Relaxed structures: AlN

Biaxial strain was applied to AlN in the (11-20) plane. Positive strain is tensile. The atoms and the rest of the lattice relaxed, so that the only stress is the imposed one.

AlN (P63mc), relaxed in rMS-RPBEl (VASP):
{"group": "P6_3mc", "cell": {"a": 3.129, "c": 5.012}, "sites": [["Al", "2b", "1/3", "2/3", 0.0016], ["N", "2b", "1/3", "2/3", 0.3834]]}

AlN (P63mc), relaxed in vdW-DF2 (SIESTA):
{"group": "P6_3mc", "cell": {"a": 3.17, "c": 5.106}, "sites": [["Al", "2b", "1/3", "2/3", 0.0023], ["N", "2b", "1/3", "2/3", 0.3827]]}

AlN (P63mc), -0.8% biaxial strain in the (11-20) plane, relaxed in r2SCAN (VASP):
{"group": "Cmc2_1", "cell": {"a": 3.12, "b": 5.335, "c": 4.935}, "sites": [["Al", "4a", 0, 0.3329, 0.999], ["N", "4a", 0, 0.3321, 0.616]]}

AlN (P63mc), -0.8% biaxial strain in the (11-20) plane, relaxed in PBEsol (Quantum ESPRESSO):
{"group": "Cmc2_1", "cell": {"a": 3.132, "b": 5.352, "c": 4.949}, "sites": [["Al", "4a", 0, 0.3329, 0.9991], ["N", "4a", 0, 0.332, 0.6159]]}

AlN (P63mc), -0.8% biaxial strain in the (11-20) plane, relaxed in LDA (ABINIT):
{"group": "Cmc2_1", "cell": {"a": 3.099, "b": 5.296, "c": 4.894}, "sites": [["Al", "4a", 0, 0.3329, 0.9992], ["N", "4a", 0, 0.332, 0.6158]]}

AlN (P63mc), -0.8% biaxial strain in the (11-20) plane, relaxed in rMS-RPBEl (VASP):
{"group": "Cmc2_1", "cell": {"a": 3.145, "b": 5.377, "c": 4.972}, "sites": [["Al", "4a", 0, 0.333, 0.9991], ["N", "4a", 0, 0.332, 0.6159]]}

AlN (P63mc), -0.8% biaxial strain in the (11-20) plane, relaxed in vdW-DF2 (SIESTA):
{"group": "Cmc2_1", "cell": {"a": 3.183, "b": 5.447, "c": 5.065}, "sites": [["Al", "4a", 0, 0.3329, 0.9982], ["N", "4a", 0, 0.3323, 0.6168]]}

AlN (P63mc), -1.6% biaxial strain in the (11-20) plane, relaxed in r2SCAN (VASP):
{"group": "Cmc2_1", "cell": {"a": 3.138, "b": 5.292, "c": 4.896}, "sites": [["Al", "4a", 0, 0.3325, 0.9997], ["N", "4a", 0, 0.3306, 0.6153]]}

AlN (P63mc), -1.6% biaxial strain in the (11-20) plane, relaxed in PBEsol (Quantum ESPRESSO):
{"group": "Cmc2_1", "cell": {"a": 3.15, "b": 5.309, "c": 4.909}, "sites": [["Al", "4a", 0, 0.3324, 0.9999], ["N", "4a", 0, 0.3305, 0.6151]]}

AlN (P63mc), -1.6% biaxial strain in the (11-20) plane, relaxed in LDA (ABINIT):
{"group": "Cmc2_1", "cell": {"a": 3.117, "b": 5.253, "c": 4.855}, "sites": [["Al", "4a", 0, 0.3324, 0], ["N", "4a", 0, 0.3305, 0.615]]}

AlN (P63mc), -1.6% biaxial strain in the (11-20) plane, relaxed in rMS-RPBEl (VASP):
{"group": "Cmc2_1", "cell": {"a": 3.163, "b": 5.334, "c": 4.932}, "sites": [["Al", "4a", 0, 0.3325, 0.9998], ["N", "4a", 0, 0.3305, 0.6152]]}

AlN (P63mc), -1.6% biaxial strain in the (11-20) plane, relaxed in vdW-DF2 (SIESTA):
{"group": "Cmc2_1", "cell": {"a": 3.197, "b": 5.403, "c": 5.024}, "sites": [["Al", "4a", 0, 0.3325, 0.9988], ["N", "4a", 0, 0.3311, 0.6162]]}

AlN (P63mc), -2.4% biaxial strain in the (11-20) plane, relaxed in r2SCAN (VASP):
{"group": "Cmc2_1", "cell": {"a": 3.157, "b": 5.249, "c": 4.856}, "sites": [["Al", "4a", 0, 0.332, 0.0006], ["N", "4a", 0, 0.3291, 0.6144]]}

AlN (P63mc), -2.4% biaxial strain in the (11-20) plane, relaxed in PBEsol (Quantum ESPRESSO):
{"group": "Cmc2_1", "cell": {"a": 3.171, "b": 5.266, "c": 4.869}, "sites": [["Al", "4a", 0, 0.3319, 0.0008], ["N", "4a", 0, 0.3288, 0.6142]]}

AlN (P63mc), -2.4% biaxial strain in the (11-20) plane, relaxed in LDA (ABINIT):
{"group": "Cmc2_1", "cell": {"a": 3.136, "b": 5.21, "c": 4.815}, "sites": [["Al", "4a", 0, 0.3318, 0.0009], ["N", "4a", 0, 0.3289, 0.6141]]}

AlN (P63mc), -2.4% biaxial strain in the (11-20) plane, relaxed in rMS-RPBEl (VASP):
{"group": "Cmc2_1", "cell": {"a": 3.183, "b": 5.29, "c": 4.892}, "sites": [["Al", "4a", 0, 0.332, 0.0007], ["N", "4a", 0, 0.3289, 0.6143]]}

AlN (P63mc), -2.4% biaxial strain in the (11-20) plane, relaxed in vdW-DF2 (SIESTA):
{"group": "Cmc2_1", "cell": {"a": 3.213, "b": 5.359, "c": 4.983}, "sites": [["Al", "4a", 0, 0.3321, 0.9994], ["N", "4a", 0, 0.3298, 0.6156]]}

AlN (P63mc), -2.4% biaxial strain in the (11-20) plane, other dimensions held, relaxed in r2SCAN (VASP):
{"group": "Cmc2_1", "cell": {"a": 3.105, "b": 5.249, "c": 4.856}, "sites": [["Al", "4a", 0, 0.3325, 0.9997], ["N", "4a", 0, 0.3308, 0.6153]]}

AlN (P63mc), -2.4% biaxial strain in the (11-20) plane, other dimensions held, relaxed in PBEsol (Quantum ESPRESSO):
{"group": "Cmc2_1", "cell": {"a": 3.115, "b": 5.266, "c": 4.869}, "sites": [["Al", "4a", 0, 0.3325, 0.9999], ["N", "4a", 0, 0.3307, 0.6151]]}

AlN (P63mc), -2.4% biaxial strain in the (11-20) plane, other dimensions held, relaxed in LDA (ABINIT):
{"group": "Cmc2_1", "cell": {"a": 3.082, "b": 5.21, "c": 4.815}, "sites": [["Al", "4a", 0, 0.3324, 0], ["N", "4a", 0, 0.3307, 0.615]]}

AlN (P63mc), -2.4% biaxial strain in the (11-20) plane, other dimensions held, relaxed in rMS-RPBEl (VASP):
{"group": "Cmc2_1", "cell": {"a": 3.129, "b": 5.29, "c": 4.892}, "sites": [["Al", "4a", 0, 0.3326, 0.9999], ["N", "4a", 0, 0.3307, 0.6151]]}

AlN (P63mc), -2.4% biaxial strain in the (11-20) plane, other dimensions held, relaxed in vdW-DF2 (SIESTA):
{"group": "Cmc2_1", "cell": {"a": 3.17, "b": 5.359, "c": 4.983}, "sites": [["Al", "4a", 0, 0.3325, 0.9989], ["N", "4a", 0, 0.331, 0.6161]]}
